Relaxed structures: Hf2SnSiO8

In Hf2SnSiO8, every Sn atom was replaced by Ti, Ge, Zr or Pb. Each began in the structure of Hf2SnSiO8, and the atoms and the lattice relaxed within its symmetry.

Hf2PbSiO8 (I-4m2), unstable to distortion according to a learned potential, relaxed in PBEsol (VASP):
{"group": "I-4m2", "cell": {"a": 6.714, "c": 6.483}, "sites": [["Hf", "2a", 0, 0, 0], ["Hf", "2c", 0, 0.5, 0.25], ["O", "8i", 0, 0.1808, 0.3256], ["O", "8i", 0, 0.304, 0.9838], ["Pb", "2d", 0, 0.5, 0.75], ["Si", "2b", 0, 0, 0.5]]}
